Relaxed structures: CoFe

In CoFe, one Fe atom in 16 was replaced by Cr or Mn. All runs used one cell of 32 atoms, in which the atoms and the lattice relaxed.

Cr substituting for Fe in CoFe (Pm-3m), 1 in 16, spin-polarized, relaxed in PBE (Quantum ESPRESSO):
{"group": "Fm-3m", "cell": {"a": 11.391}, "sites": [["Co", "32f", 0.1249, 0.1249, 0.1249], ["Co", "32f", 0.1258, 0.1258, 0.3742], ["Cr", "4b", 0, 0, 0.5], ["Fe", "4a", 0, 0, 0], ["Fe", "8c", 0.25, 0.25, 0.25], ["Fe", "24d", 0, 0.25, 0.25], ["Fe", "24e", 0, 0, 0.2502]]}

Mn substituting for Fe in CoFe (Pm-3m), 1 in 16, spin-polarized, relaxed in PBE (Quantum ESPRESSO):
{"group": "Fm-3m", "cell": {"a": 11.394}, "sites": [["Co", "32f", 0.1249, 0.1249, 0.1249], ["Co", "32f", 0.126, 0.126, 0.374], ["Fe", "4a", 0, 0, 0], ["Fe", "8c", 0.25, 0.25, 0.25], ["Fe", "24d", 0, 0.25, 0.25], ["Fe", "24e", 0, 0, 0.2503], ["Mn", "4b", 0, 0, 0.5]]}
